Relaxed structures from a DFT study of interstitial F in Si2CN4 (Aea2)

They can include metastable forms and reference structures, such as a clean host or a free molecule. Learned potentials proposed many of the starting structures, and made any amorphous part.

A periodic cell (C12FN48Si24, charge -1), relaxed in r2SCAN:
85
Lattice="10.9346 0 0 5.4673 -6.963 -7.2743 5.4673 6.963 -7.2743" pbc="T T T"
C 10.9 0.017 -14.315
C 16.424 -0.037 -14.303
N 19.297 -1.178 -11.893
C 13.668 -0.01 -11.89
C 19.148 0.014 -11.892
N 13.46 1.181 -11.891
N 13.882 -1.194 -11.829
N 19.023 1.216 -11.832
Si 7.643 -4.105 -9.723
Si 13.103 -4.127 -9.704
Si 10.368 -2.806 -9.705
Si 15.853 -2.82 -9.7
Si 11.427 2.833 -9.7
Si 16.908 2.828 -9.7
Si 14.164 4.149 -9.711
Si 8.708 4.208 -9.703
N 10.833 -1.194 -9.476
C 10.938 0.007 -9.482
N 16.206 -1.187 -9.387
C 16.388 0.004 -9.442
N 11.054 1.206 -9.434
N 16.569 1.197 -9.435
N 11.577 -3.8 -8.95
N 8.841 -3.085 -8.955
N 12.942 3.197 -8.96
N 7.471 3.26 -8.962
N 10.215 3.805 -8.954
N 15.673 3.782 -8.954
N 17.061 -3.791 -8.938
N 14.319 -3.162 -8.944
Si 11.429 -4.167 -7.273
Si 5.977 -4.131 -7.27
Si 8.707 -2.772 -7.269
Si 14.16 -2.819 -7.268
Si 13.109 2.808 -7.283
Si 7.638 2.867 -7.293
Si 10.405 4.102 -7.257
Si 15.822 4.154 -7.277
N 7.91 1.205 -7.18
C 8.16 0.035 -7.067
C 13.671 -0.008 -7.067
N 13.598 1.191 -7.142
N 16.182 5.79 -7.053
N 5.617 -5.756 -6.97
N 11.062 -5.795 -6.99
N 10.862 5.724 -7.009
N 13.755 -1.209 -6.948
N 8.379 -1.148 -6.931
N 7.487 -3.753 -6.524
N 12.951 -3.809 -6.528
N 10.218 -3.187 -6.527
N 15.682 -3.169 -6.524
N 11.598 3.079 -6.539
N 6.123 3.214 -6.526
N 14.313 3.79 -6.529
N 8.844 3.854 -6.548
F 9.834 1.726 -5.333
Si 7.636 -4.151 -4.857
Si 4.908 -2.802 -4.852
Si 11.282 2.524 -4.875
Si 5.958 2.848 -4.853
Si 13.121 -4.146 -4.845
Si 10.378 -2.843 -4.847
Si 8.745 4.117 -4.839
Si 14.108 4.122 -4.844
N 5.318 -1.185 -4.597
C 5.462 0.013 -4.635
N 5.616 1.207 -4.614
N 10.751 -1.243 -4.525
C 11.274 -0.158 -4.459
N 11.826 0.918 -4.339
N 6.118 -3.787 -4.107
N 11.592 -3.826 -4.11
N 8.858 -3.198 -4.105
N 3.384 -3.133 -4.107
N 7.465 3.213 -4.099
N 12.89 3.201 -4.105
N 4.721 3.785 -4.102
N 10.242 3.753 -4.068
N 8.329 -1.183 -2.196
N 2.908 -1.116 -2.194
C 8.173 0.012 -2.216
N 8.015 1.207 -2.169
C 2.79 0.086 -2.149
N 2.694 1.283 -2.029

A periodic cell (C12FN48Si24, charge +1), relaxed in r2SCAN:
85
Lattice="10.9346 0 0 5.4673 -6.963 -7.2743 5.4673 6.963 -7.2743" pbc="T T T"
C 11.048 -0.039 -14.409
C 16.408 0.014 -14.332
N 13.804 -1.212 -11.893
C 13.685 -0.013 -11.902
N 13.546 1.184 -11.863
N 19.345 -1.18 -11.816
C 19.059 -0.008 -11.831
N 18.781 1.165 -11.805
Si 7.692 -4.175 -9.715
Si 13.178 -4.137 -9.702
Si 10.438 -2.83 -9.705
Si 15.886 -2.793 -9.723
Si 11.49 2.803 -9.704
Si 16.956 2.812 -9.727
Si 8.753 4.111 -9.713
Si 14.217 4.158 -9.714
C 16.419 0.008 -9.48
N 16.537 1.206 -9.46
N 10.755 -1.202 -9.403
N 16.3 -1.19 -9.434
C 10.956 -0.014 -9.446
N 11.153 1.176 -9.426
N 11.657 -3.797 -8.964
N 17.107 -3.777 -8.972
N 8.923 -3.228 -8.97
N 14.38 -3.143 -8.958
N 7.534 3.149 -8.96
N 13.004 3.193 -8.963
N 10.271 3.779 -8.965
N 15.741 3.781 -8.969
Si 11.497 -4.138 -7.285
Si 6.037 -3.998 -7.3
Si 8.762 -2.847 -7.303
Si 14.203 -2.772 -7.285
Si 7.72 2.775 -7.29
Si 13.17 2.854 -7.286
Si 15.907 4.029 -7.304
Si 10.426 4.152 -7.291
C 8.184 -0.051 -7.066
N 5.468 5.758 -7.138
N 11.122 -5.758 -7.012
N 5.455 -5.736 -6.958
N 8.282 -1.253 -7.041
N 13.831 -1.15 -7.017
C 13.724 0.052 -7.034
N 8.071 1.149 -7.031
N 13.621 1.254 -6.991
N 10.753 5.786 -7.043
N 7.549 -3.848 -6.547
N 13.009 -3.768 -6.53
N 10.27 -3.167 -6.545
N 15.746 -3.108 -6.542
N 6.198 3.145 -6.533
N 11.661 3.204 -6.538
N 8.918 3.762 -6.538
N 14.396 3.858 -6.54
F 15.091 -5.691 -6.304
Si 13.131 -4.142 -4.857
Si 10.417 -2.794 -4.871
Si 11.494 2.832 -4.868
Si 8.754 4.129 -4.864
Si 7.701 -4.158 -4.847
Si 4.961 -2.823 -4.84
Si 6.029 2.799 -4.844
Si 14.235 4.159 -4.84
N 10.745 -1.164 -4.615
C 5.48 -0.013 -4.586
C 10.926 0.026 -4.643
N 5.625 1.184 -4.58
N 11.101 1.218 -4.604
N 5.327 -1.208 -4.528
N 6.174 -3.819 -4.118
N 11.635 -3.74 -4.107
N 3.452 -3.222 -4.11
N 8.901 -3.155 -4.118
N 7.55 3.144 -4.112
N 13.022 3.156 -4.117
N 4.824 3.801 -4.116
N 10.281 3.814 -4.121
N 2.898 -1.218 -2.225
C 2.692 -0.034 -2.191
C 8.264 0.015 -2.175
N 8.438 -1.178 -2.13
N 2.445 1.146 -2.074
N 8.111 1.209 -2.142

A periodic cell (C12FN48Si24, atomic moments summing to 0.7 μB), relaxed in r2SCAN:
85
Lattice="10.9346 0 0 5.4673 -6.963 -7.2743 5.4673 6.963 -7.2743" pbc="T T T"
C 10.867 0.008 -14.313
C 16.434 -0.023 -14.314
F 13.636 -0.018 -13.642
C 13.651 -0.012 -12.243
C 19.122 -0.012 -11.875
N 19.264 -1.209 -11.838
N 18.978 1.184 -11.848
N 13.895 -1.144 -11.659
N 13.417 1.125 -11.662
Si 7.653 -4.157 -9.694
Si 13.126 -4.137 -9.707
Si 10.388 -2.829 -9.696
Si 15.86 -2.818 -9.693
Si 11.45 2.798 -9.693
Si 16.921 2.808 -9.694
Si 8.72 4.14 -9.695
Si 14.184 4.123 -9.707
C 10.915 -0.009 -9.452
C 16.397 -0.009 -9.45
N 10.768 -1.205 -9.444
N 16.264 -1.207 -9.409
N 11.048 1.188 -9.395
N 16.543 1.187 -9.427
N 17.07 -3.801 -8.95
N 10.238 3.783 -8.952
N 15.7 3.783 -8.95
N 11.609 -3.801 -8.949
N 8.871 -3.181 -8.949
N 14.347 -3.191 -8.942
N 7.504 3.165 -8.95
N 12.961 3.177 -8.944
Si 5.972 -4.153 -7.274
Si 11.456 -4.161 -7.273
Si 8.712 -2.833 -7.27
Si 14.185 -2.822 -7.269
Si 7.662 2.817 -7.271
Si 13.123 2.805 -7.273
Si 10.402 4.135 -7.276
Si 15.85 4.144 -7.274
N 5.513 -5.755 -7.002
N 11.089 -5.787 -7
N 8.337 -1.206 -6.987
N 13.772 -1.209 -6.997
C 8.187 -0.009 -7.021
C 13.652 -0.01 -7.039
N 8.035 1.189 -6.993
N 13.531 1.189 -7.013
N 10.856 5.74 -7.01
N 5.272 5.773 -7.007
N 7.499 -3.822 -6.525
N 12.974 -3.805 -6.525
N 10.234 -3.192 -6.527
N 15.71 -3.153 -6.524
N 11.6 3.139 -6.525
N 6.141 3.179 -6.528
N 8.876 3.804 -6.527
N 14.334 3.783 -6.525
Si 10.387 -2.842 -4.851
Si 5.989 2.823 -4.853
Si 8.733 4.181 -4.85
Si 7.643 -4.199 -4.849
Si 13.13 -4.157 -4.847
Si 4.924 -2.818 -4.844
Si 11.449 2.799 -4.845
Si 14.178 4.133 -4.846
N 5.315 -1.199 -4.551
N 10.704 -1.206 -4.577
C 5.495 -0.007 -4.597
C 10.882 -0.013 -4.598
N 5.678 1.185 -4.582
N 11.055 1.18 -4.558
N 6.134 -3.813 -4.103
N 11.615 -3.792 -4.098
N 3.407 -3.179 -4.1
N 8.88 -3.25 -4.104
N 7.494 3.234 -4.104
N 12.966 3.156 -4.1
N 4.758 3.767 -4.098
N 10.239 3.792 -4.102
C 8.189 -0.007 -2.255
N 2.869 -1.204 -2.158
N 8.35 -1.203 -2.23
C 2.719 -0.009 -2.181
N 2.568 1.186 -2.153
N 8.026 1.188 -2.235

A periodic cell (C12FN48Si24, atomic moments summing to 0.7 μB), relaxed in r2SCAN:
85
Lattice="10.9346 0 0 5.4673 -6.963 -7.2743 5.4673 6.963 -7.2743" pbc="T T T"
C 16.413 -0.063 -14.317
C 10.896 -0.047 -14.344
F 19.242 -1.427 -12.258
N 13.836 -1.231 -11.923
C 13.661 -0.039 -11.93
N 13.482 1.152 -11.879
N 19.213 1.292 -11.787
C 8.227 0.561 -10.785
N 8.218 -0.199 -9.852
Si 7.686 -4.153 -9.712
Si 13.141 -4.214 -9.733
Si 10.438 -2.845 -9.715
Si 15.867 -2.841 -9.731
Si 11.47 2.761 -9.742
Si 16.921 2.795 -9.724
Si 8.74 4.139 -9.705
Si 14.184 4.087 -9.736
N 16.151 -1.198 -9.451
C 11.025 -0.068 -9.487
C 16.31 -0.004 -9.483
N 11.071 1.137 -9.497
N 16.438 1.197 -9.465
N 10.997 -1.274 -9.42
N 11.618 -3.891 -8.985
N 17.1 -3.788 -8.978
N 14.362 -3.25 -8.981
N 8.909 -3.177 -8.978
N 7.524 3.127 -8.992
N 12.991 3.085 -8.989
N 10.257 3.732 -8.984
N 15.719 3.793 -8.998
Si 6.017 -4.194 -7.31
Si 11.461 -4.217 -7.299
Si 14.2 -2.908 -7.308
Si 8.748 -2.84 -7.296
Si 13.128 2.706 -7.321
Si 7.684 2.77 -7.308
Si 10.426 4.085 -7.305
Si 15.874 4.097 -7.315
N 5.662 -5.828 -7.091
C 13.612 -0.118 -7.072
N 13.402 1.064 -7.09
N 11.068 -5.828 -6.983
N 13.805 -1.304 -6.987
C 8.214 -0.044 -7.018
N 8.025 1.146 -7.018
N 10.813 5.704 -7.039
N 16.132 5.734 -7
N 8.402 -1.232 -6.921
N 12.986 -3.875 -6.551
N 7.531 -3.83 -6.563
N 10.264 -3.219 -6.555
N 15.719 -3.243 -6.56
N 6.18 3.166 -6.561
N 14.401 3.589 -6.581
N 8.911 3.73 -6.56
N 11.632 3.112 -6.549
Si 7.662 -4.186 -4.885
Si 13.144 -4.092 -4.864
Si 10.396 -2.852 -4.883
Si 4.959 -2.827 -4.899
Si 6.005 2.809 -4.887
Si 11.479 2.774 -4.867
Si 14.215 4.012 -4.935
Si 8.741 4.105 -4.888
N 5.38 -1.209 -4.676
C 5.483 -0.008 -4.678
N 10.754 -1.228 -4.6
C 10.934 -0.037 -4.62
N 5.582 1.193 -4.622
N 11.119 1.153 -4.574
N 6.143 -3.822 -4.138
N 11.623 -3.81 -4.128
N 8.888 -3.229 -4.138
N 3.426 -3.111 -4.131
N 7.519 3.143 -4.129
N 12.995 3.141 -4.117
N 4.786 3.792 -4.132
N 10.257 3.754 -4.136
N 8.273 -1.274 -2.177
C 8.177 -0.074 -2.234
C 2.762 -0.011 -2.17
N 8.074 1.126 -2.234
N 2.615 1.184 -2.179
N 2.909 -1.209 -2.104

A periodic cell (C12FN48Si24, atomic moments summing to 0.7 μB), relaxed in r2SCAN:
85
Lattice="10.9346 0 0 5.4673 -6.963 -7.2743 5.4673 6.963 -7.2743" pbc="T T T"
C 10.968 -0.103 -14.347
C 16.422 -0.064 -14.323
N 13.814 -1.202 -11.856
C 13.718 0.004 -11.856
C 19.108 -0.01 -11.86
N 18.895 1.177 -11.856
N 19.318 -1.197 -11.805
N 13.626 1.208 -11.795
Si 7.665 -4.198 -9.684
Si 13.126 -4.157 -9.664
Si 15.877 -2.879 -9.677
Si 10.388 -2.826 -9.67
Si 11.526 2.803 -9.683
Si 16.921 2.768 -9.693
Si 8.744 4.097 -9.672
Si 14.265 4.429 -9.749
C 16.442 -0.068 -9.469
N 16.654 1.118 -9.504
N 16.251 -1.254 -9.38
N 10.698 -1.184 -9.398
C 10.999 -0.017 -9.425
N 11.303 1.151 -9.394
N 17.08 -3.864 -8.933
N 11.617 -3.775 -8.929
N 8.871 -3.214 -8.946
N 14.36 -3.212 -8.93
N 7.487 3.168 -8.914
N 13.042 3.251 -8.931
N 15.628 3.574 -8.858
N 10.255 3.697 -8.919
Si 5.984 -4.232 -7.256
Si 11.462 -4.192 -7.27
Si 8.709 -2.901 -7.265
Si 14.203 -2.85 -7.254
Si 13.175 2.818 -7.255
Si 7.677 2.749 -7.244
Si 15.886 4.036 -7.214
Si 10.401 4.086 -7.246
N 11.184 -5.845 -7.067
C 13.733 -0.01 -7.073
N 8.088 1.124 -7.069
N 13.584 1.188 -7.075
N 5.399 5.656 -7.077
N 5.614 -5.867 -7.002
N 8.338 -1.273 -6.979
N 13.896 -1.204 -7.02
C 8.211 -0.077 -7.05
N 10.73 5.716 -6.972
N 7.495 -3.864 -6.513
N 12.959 -3.785 -6.503
N 10.202 -3.311 -6.526
N 15.705 -3.259 -6.505
N 6.157 3.058 -6.475
N 11.639 3.132 -6.516
N 8.885 3.729 -6.495
N 14.363 3.781 -6.469
N 10.979 -1.193 -5.087
Si 10.421 -2.788 -4.9
Si 7.716 -4.139 -4.823
Si 13.119 -4.143 -4.829
Si 4.946 -2.876 -4.838
C 11.035 -0.021 -4.812
Si 5.999 2.761 -4.788
Si 11.471 2.781 -4.834
Si 8.728 4.125 -4.825
Si 14.198 4.134 -4.802
N 5.28 -1.232 -4.651
C 5.465 -0.046 -4.574
N 11.11 1.157 -4.542
N 5.642 1.144 -4.444
N 6.179 -3.82 -4.084
N 11.612 -3.743 -4.067
N 3.432 -3.223 -4.072
N 8.891 -3.073 -4.133
N 7.521 3.144 -4.066
N 12.979 3.152 -4.076
N 4.788 3.772 -4.072
N 10.252 3.764 -4.088
F 9.994 -1.337 -2.66
N 7.642 -1.225 -2.211
C 2.771 -0.045 -2.171
N 2.584 1.144 -2.153
N 2.974 -1.233 -2.129
C 7.801 -0.019 -2.144
N 7.959 1.174 -2.041

A periodic cell (C12FN48Si24, charge -1), relaxed in r2SCAN:
85
Lattice="10.9346 0 0 5.4673 -6.963 -7.2743 5.4673 6.963 -7.2743" pbc="T T T"
C 10.966 -0.012 -14.281
C 16.413 0.078 -14.333
N 19.372 -1.239 -11.883
C 19.16 -0.052 -11.888
N 13.791 -1.179 -11.776
C 13.684 0.021 -11.841
N 18.944 1.137 -11.84
N 13.577 1.225 -11.843
Si 13.115 -4.213 -9.696
Si 7.704 -4.131 -9.664
Si 10.427 -2.814 -9.703
Si 15.881 -2.82 -9.661
Si 11.487 2.842 -9.673
Si 8.767 4.151 -9.678
N 10.694 -1.142 -9.607
Si 16.973 2.824 -9.648
Si 14.229 4.151 -9.642
C 10.889 0.042 -9.525
C 16.451 -0.004 -9.394
N 11.062 1.232 -9.402
N 16.64 1.188 -9.383
N 16.267 -1.195 -9.35
N 17.115 -3.798 -8.924
N 11.694 -3.611 -8.864
N 14.368 -3.186 -8.948
N 8.915 -3.147 -8.913
N 7.553 3.201 -8.91
N 13.01 3.16 -8.922
N 10.292 3.841 -8.926
N 15.749 3.784 -8.905
Si 14.214 -2.864 -7.272
Si 6.047 -4.163 -7.248
Si 11.476 -4.061 -7.242
Si 8.755 -2.757 -7.241
Si 13.147 2.785 -7.248
Si 7.714 2.899 -7.215
Si 15.916 4.113 -7.211
Si 10.457 4.212 -7.249
N 5.812 -5.809 -6.958
N 11.001 -5.68 -7.044
N 13.884 -1.226 -6.975
N 8.356 -1.13 -7.015
C 13.635 -0.047 -7.03
C 8.256 0.075 -7.017
N 13.362 1.127 -7.027
N 8.164 1.275 -6.966
N 10.882 5.836 -7.015
N 16.117 5.79 -7.001
N 12.998 -3.807 -6.478
N 7.548 -3.738 -6.489
N 15.723 -3.249 -6.513
N 10.273 -3.086 -6.473
N 11.651 3.217 -6.496
N 14.396 3.699 -6.497
N 8.942 3.888 -6.504
N 6.239 3.257 -6.45
N 5.333 1.071 -5.464
C 5.301 -0.071 -5.055
Si 13.16 -4.181 -4.814
Si 7.715 -4.111 -4.815
Si 4.952 -2.849 -4.848
Si 10.444 -2.786 -4.788
Si 5.996 2.566 -4.767
Si 11.473 2.859 -4.822
Si 14.248 4.073 -4.83
Si 8.735 4.16 -4.812
N 5.278 -1.212 -4.637
C 10.953 0.031 -4.556
N 11.058 1.232 -4.577
N 10.845 -1.17 -4.473
N 6.192 -3.775 -4.075
N 11.649 -3.795 -4.059
N 3.457 -3.231 -4.064
N 8.924 -3.139 -4.052
N 7.585 3.096 -4.118
N 12.993 3.166 -4.067
N 4.793 3.671 -4.069
N 10.28 3.851 -4.077
F 6.063 1.565 -3.279
N 2.908 -1.183 -2.199
C 2.773 0.015 -2.19
N 8.361 -1.196 -2.1
N 2.627 1.21 -2.124
C 8.264 0.006 -2.039
N 8.197 1.206 -1.902

A periodic cell (C24FN96Si48, charge -1), relaxed in r2SCAN:
169
Lattice="0 -13.9259 0 0 0 -14.5487 10.9346 -6.963 -7.2743" pbc="T T T"
C 10.922 -20.862 -21.589
N 10.758 -8.13 -21.557
N 10.242 -17.082 -21.078
Si 7.672 -18.053 -19.397
Si 10.407 -16.734 -19.401
Si 8.727 -9.767 -19.396
C 8.203 -6.947 -19.157
N 10.786 -15.111 -19.129
N 8.356 -8.143 -19.123
N 8.05 -5.752 -19.131
N 8.891 -17.089 -18.65
N 7.504 -10.731 -18.649
N 10.237 -10.133 -18.645
Si 8.732 -16.738 -16.973
Si 7.661 -11.1 -16.975
Si 4.934 -9.778 -16.965
Si 10.397 -9.779 -16.969
Si 6 -4.137 -16.976
C 10.931 -20.884 -16.733
N 8.373 -15.107 -16.715
C 8.212 -13.914 -16.745
N 8.056 -12.719 -16.719
N 5.341 -8.161 -16.707
N 10.768 -8.153 -16.702
C 5.491 -6.965 -16.743
N 5.647 -5.771 -16.728
N 7.51 -17.692 -16.231
N 10.244 -17.099 -16.222
N 6.142 -10.767 -16.222
N 3.412 -10.108 -16.219
N 8.876 -10.132 -16.223
N 4.776 -3.186 -16.226
Si 7.675 -18.088 -14.554
Si 0.524 -11.082 -14.555
Si 2.192 -4.122 -14.566
Si 4.964 -16.81 -14.53
Si 10.387 -16.741 -14.54
Si 5.993 -11.149 -14.545
Si 3.268 -9.764 -14.532
Si 8.713 -9.787 -14.542
N 2.445 -5.788 -14.443
N 8.169 -5.777 -14.412
N 5.398 -15.184 -14.277
N 10.775 -15.115 -14.288
C 5.518 -13.985 -14.312
C 10.933 -13.921 -14.312
N 5.646 -12.783 -14.294
N 0.152 -12.706 -14.284
C 2.708 -6.956 -14.346
C 8.239 -6.975 -14.345
N 8.324 -8.176 -14.236
N 2.939 -8.138 -14.225
N 6.162 -17.823 -13.814
N 8.876 -17.103 -13.801
N 7.51 -10.778 -13.799
N 2.04 -10.74 -13.802
N 4.775 -10.183 -13.793
N 10.237 -10.139 -13.803
N 0.679 -3.756 -13.801
N 3.404 -3.14 -13.827
F 4.398 -5.259 -12.612
Si 5.847 -4.465 -12.156
Si 8.664 -16.781 -12.115
Si 2.196 -11.134 -12.131
Si 7.674 -11.13 -12.119
Si 4.94 -9.828 -12.114
Si 10.389 -9.765 -12.13
Si 0.529 -4.127 -12.129
Si 3.31 -2.866 -12.12
C 10.932 -20.874 -11.891
N 8.374 -15.125 -11.875
C 2.761 -13.956 -11.894
C 8.226 -13.933 -11.89
N 2.561 -12.762 -11.881
N 10.772 -8.143 -11.868
C 0.004 -6.952 -11.896
N 0.152 -5.757 -11.876
N 2.961 -15.142 -11.847
N 8.096 -12.733 -11.845
N 5.313 -8.227 -11.799
C 5.843 -7.144 -11.741
N 6.398 -6.069 -11.633
N 7.451 -17.713 -11.382
N 10.219 -17.1 -11.378
N 0.682 -10.754 -11.377
N 6.15 -10.815 -11.371
N 3.418 -10.18 -11.374
N 8.873 -10.122 -11.38
N 2.032 -3.768 -11.374
N 4.811 -3.231 -11.353
Si 7.667 -18.064 -9.729
Si 4.957 -16.768 -9.711
Si 10.382 -16.716 -9.711
Si 0.527 -11.101 -9.698
Si 5.998 -11.127 -9.688
Si 3.263 -9.785 -9.71
Si 8.716 -9.743 -9.706
Si 2.205 -4.137 -9.706
N 10.787 -15.092 -9.455
C 10.927 -13.895 -9.483
N 2.888 -8.158 -9.457
N 8.34 -8.119 -9.458
C 2.733 -6.962 -9.484
N 5.323 -15.136 -9.404
C 5.484 -13.943 -9.428
N 0.161 -12.728 -9.431
N 5.642 -12.746 -9.38
C 8.242 -6.915 -9.416
N 2.571 -5.768 -9.44
N 8.158 -5.718 -9.295
N 8.868 -17.048 -8.96
N 4.773 -10.148 -8.951
N 10.233 -10.107 -8.954
N 6.158 -17.734 -8.939
N 2.041 -10.743 -8.948
N 7.51 -10.726 -8.949
N 0.684 -3.782 -8.95
N 3.425 -3.177 -8.95
Si 8.725 -16.725 -7.282
Si 2.192 -11.1 -7.272
Si 7.665 -11.088 -7.275
Si 4.928 -9.778 -7.279
Si 10.394 -9.757 -7.276
Si 0.528 -4.137 -7.274
Si 6.006 -4.143 -7.271
Si 3.269 -2.816 -7.281
N 2.898 -15.113 -7.005
N 8.355 -15.099 -6.984
C 2.737 -13.919 -7.036
C 8.201 -13.905 -7.026
N 2.577 -12.724 -7.006
N 8.049 -12.709 -7.003
N 5.306 -8.155 -7.01
C 5.47 -6.96 -7.026
N 0.16 -5.763 -7.005
N 5.632 -5.767 -6.975
N 7.515 -17.694 -6.52
N 0.68 -10.74 -6.523
N 6.146 -10.741 -6.524
N 3.413 -10.132 -6.525
N 8.878 -10.117 -6.525
N 2.042 -3.772 -6.526
N 4.78 -3.176 -6.525
Si 4.934 -16.739 -4.853
Si 0.513 -11.087 -4.843
Si 5.991 -11.096 -4.848
Si 3.259 -9.765 -4.849
Si 2.196 -4.121 -4.849
N 5.319 -15.113 -4.59
C 5.471 -13.918 -4.617
N 0.168 -12.719 -4.582
N 5.626 -12.723 -4.584
N 2.901 -8.135 -4.588
C 2.737 -6.94 -4.613
N 2.576 -5.746 -4.579
N 6.153 -17.703 -4.105
N 2.032 -10.716 -4.098
N 4.769 -10.137 -4.095
N 0.677 -3.765 -4.109
N 3.417 -3.155 -4.102
Si 2.191 -11.074 -2.421
Si 0.517 -4.11 -2.431
Si 3.27 -2.793 -2.421
N 2.927 -15.082 -2.171
C 2.752 -13.89 -2.191
N 2.581 -12.697 -2.157
N 0.134 -5.735 -2.18
N 0.674 -10.718 -1.679
N 2.025 -3.731 -1.688

A periodic cell (C24FN96Si48, atomic moments summing to 0.7 μB), relaxed in r2SCAN:
169
Lattice="0 -13.9259 0 0 0 -14.5487 10.9346 -6.963 -7.2743" pbc="T T T"
C 10.897 -6.989 -21.592
N 10.677 -8.174 -21.549
N 10.247 -17.136 -21.07
Si 8.743 -9.882 -19.45
F 8.32 -8.35 -19.466
Si 7.66 -17.976 -19.382
Si 10.419 -16.722 -19.408
N 10.824 -15.101 -19.184
N 8.255 -5.637 -19.052
N 10.249 -10.112 -18.657
N 8.884 -17.008 -18.648
N 7.514 -10.758 -18.643
C 8.215 -6.339 -18.026
N 8.211 -7.062 -17.064
Si 8.728 -16.708 -16.951
Si 7.679 -11.068 -16.958
Si 10.427 -9.766 -16.972
Si 4.924 -9.744 -16.975
Si 5.97 -4.112 -16.964
N 8.361 -15.089 -16.651
C 8.204 -13.891 -16.691
N 8.048 -12.696 -16.667
N 5.225 -8.104 -16.704
C 5.366 -6.908 -16.732
N 5.478 -5.706 -16.71
N 7.505 -17.705 -16.232
N 10.241 -17.107 -16.223
N 6.159 -10.694 -16.229
N 3.414 -10.131 -16.226
N 8.905 -10.097 -16.223
N 4.778 -3.11 -16.227
Si 7.662 -18.076 -14.551
Si 0.535 -11.136 -14.551
Si 5.998 -11.075 -14.558
Si 2.219 -4.142 -14.552
Si 10.404 -16.759 -14.543
Si 4.936 -16.709 -14.545
Si 3.256 -9.778 -14.548
Si 8.744 -9.753 -14.541
N 5.304 -15.089 -14.256
N 10.787 -15.139 -14.274
C 5.46 -13.895 -14.313
N 0.185 -12.767 -14.309
N 5.615 -12.7 -14.31
N 2.865 -8.159 -14.276
C 2.726 -6.962 -14.304
C 8.204 -6.959 -14.258
N 2.582 -5.766 -14.267
N 8.011 -5.769 -14.253
N 8.4 -8.145 -14.169
N 6.151 -17.69 -13.806
N 8.886 -17.11 -13.804
N 2.044 -10.756 -13.799
N 7.517 -10.736 -13.815
N 10.257 -10.154 -13.805
N 4.775 -10.119 -13.803
N 0.709 -3.773 -13.807
N 3.427 -3.166 -13.8
Si 8.73 -16.754 -12.128
Si 2.196 -11.108 -12.122
Si 7.668 -11.112 -12.143
Si 4.931 -9.776 -12.127
Si 10.408 -9.796 -12.128
Si 0.539 -4.122 -12.132
Si 5.995 -4.143 -12.134
Si 3.268 -2.814 -12.123
N 2.899 -15.116 -11.858
N 8.352 -15.131 -11.862
C 2.727 -13.924 -11.882
C 8.191 -13.936 -11.904
N 8.028 -12.742 -11.887
C 5.454 -6.959 -11.892
C 0.013 -6.939 -11.918
N 5.608 -5.764 -11.876
N 0.136 -5.741 -11.869
N 2.556 -12.732 -11.846
N 5.297 -8.154 -11.846
N 10.793 -8.175 -11.845
N 7.51 -17.721 -11.377
N 10.245 -17.117 -11.378
N 6.152 -10.751 -11.392
N 0.68 -10.739 -11.371
N 8.892 -10.161 -11.384
N 3.416 -10.141 -11.378
N 2.049 -3.784 -11.377
N 4.78 -3.18 -11.373
Si 7.66 -18.1 -9.705
Si 4.937 -16.761 -9.695
Si 10.399 -16.763 -9.702
Si 0.527 -11.112 -9.698
Si 5.991 -11.124 -9.721
Si 3.267 -9.789 -9.7
Si 8.731 -9.809 -9.709
Si 2.201 -4.157 -9.703
C 0.094 -13.948 -9.454
C 5.459 -13.943 -9.473
C 10.928 -13.943 -9.458
N 5.602 -12.747 -9.465
C 2.746 -6.973 -9.473
C 8.182 -6.996 -9.471
N 2.599 -5.777 -9.46
N 5.316 -15.139 -9.418
N 10.747 -15.134 -9.427
N 0.173 -12.744 -9.438
N 2.895 -8.167 -9.427
N 8.338 -8.19 -9.437
N 8.02 -5.802 -9.447
N 0.037 -1.227 -9.416
N 8.889 -17.146 -8.953
N 2.044 -10.752 -8.953
N 7.51 -10.786 -8.97
N 4.783 -10.155 -8.957
N 10.255 -10.158 -8.971
N 0.677 -3.832 -8.962
N 3.417 -3.186 -8.954
N 6.149 -17.738 -8.945
Si 8.738 -16.79 -7.281
Si 7.652 -11.17 -7.302
Si 2.204 -11.116 -7.278
Si 4.941 -9.794 -7.282
Si 10.401 -9.814 -7.295
Si 0.532 -4.166 -7.28
Si 5.99 -4.162 -7.266
Si 3.26 -2.826 -7.28
C 8.15 -13.991 -7.055
N 8.352 -15.177 -6.999
N 2.893 -15.128 -7.002
C 2.736 -13.934 -7.039
N 7.935 -12.809 -7.046
N 2.581 -12.739 -7.014
N 5.312 -8.168 -7.025
C 0.009 -6.981 -7.025
C 5.462 -6.974 -7.029
N 0.167 -5.787 -6.988
N 5.605 -5.777 -6.974
N 7.51 -17.734 -6.518
N 0.688 -10.767 -6.526
N 6.161 -10.756 -6.527
N 8.922 -10.291 -6.549
N 3.423 -10.147 -6.532
N 2.049 -3.799 -6.533
N 4.777 -3.178 -6.529
Si 4.916 -16.729 -4.857
Si 3.263 -9.78 -4.859
Si 2.204 -4.149 -4.856
Si 0.532 -11.122 -4.85
Si 5.992 -11.099 -4.845
N 5.289 -15.106 -4.593
C 5.447 -13.911 -4.61
N 0.166 -12.747 -4.575
N 5.604 -12.717 -4.564
N 2.877 -8.16 -4.602
C 2.734 -6.963 -4.623
N 2.591 -5.768 -4.584
C 0.01 -0.017 -4.604
N 6.141 -17.682 -4.097
N 2.048 -10.749 -4.105
N 4.782 -10.118 -4.103
N 0.688 -3.809 -4.108
N 3.41 -3.166 -4.104
Si 2.203 -11.103 -2.429
Si 0.542 -4.165 -2.434
Si 3.252 -2.804 -2.427
N 2.837 -15.118 -2.159
C 2.711 -13.92 -2.19
N 2.582 -12.723 -2.16
N 0.17 -5.788 -2.152
N 0.689 -10.756 -1.676
N 2.056 -3.8 -1.682
